Relaxed structures: ZrSSe

In a sheet of ZrSSe, a fraction x of the Se atoms was replaced by Te. Every composition used one cell of 12 atoms with 4 of these sites, and the atoms and the in-plane lattice relaxed.

A sheet of Zr4S4TeSe3, relaxed in PBEsol (Quantum ESPRESSO):
12
Lattice="6.4115 3.7066 0 -6.4115 3.7066 0 0 0 16.2545" pbc="T T F"
Te -4.288 3.707 6.246
Se 2.096 3.707 6.556
S -1.06 1.861 6.745
S -1.06 5.552 6.745
Zr -0.039 3.707 8.14
Zr -3.18 1.839 8.172
Zr 3.231 1.868 8.172
Zr 6.341 3.707 8.153
S -2.185 3.707 9.552
S 4.25 3.707 9.563
Se 1.076 1.841 9.741
Se 1.076 5.572 9.741

A sheet of Zr2S2TeSe, relaxed in PBEsol (Quantum ESPRESSO):
12
Lattice="6.4434 3.7234 0 -6.4467 3.7291 0 0 0 16.2899" pbc="T T F"
Te -4.318 3.723 6.255
Se 2.097 3.741 6.569
S -1.07 1.869 6.741
S -1.045 5.581 6.755
Zr -0.052 3.712 8.131
Zr 6.36 3.741 8.137
Zr -3.165 1.847 8.152
Zr 3.247 1.876 8.159
S -2.207 3.736 9.535
S 4.265 3.719 9.549
Se 1.098 1.847 9.721
Te 1.066 5.594 10.035

A sheet of Zr4S4Te3Se, relaxed in PBEsol (Quantum ESPRESSO):
12
Lattice="6.4786 3.7371 0 -6.4786 3.7371 0 0 0 16.3253" pbc="T T F"
Te -4.355 3.73 6.306
Te 2.123 3.744 6.306
S -1.068 1.869 6.786
S -1.048 5.606 6.804
Zr -3.164 1.869 8.2
Zr -0.09 3.721 8.184
Zr 6.388 3.754 8.184
Zr -3.198 5.606 8.215
S -2.207 3.743 9.587
S 4.272 3.731 9.587
Se 1.107 1.869 9.739
Te 1.085 5.606 10.052
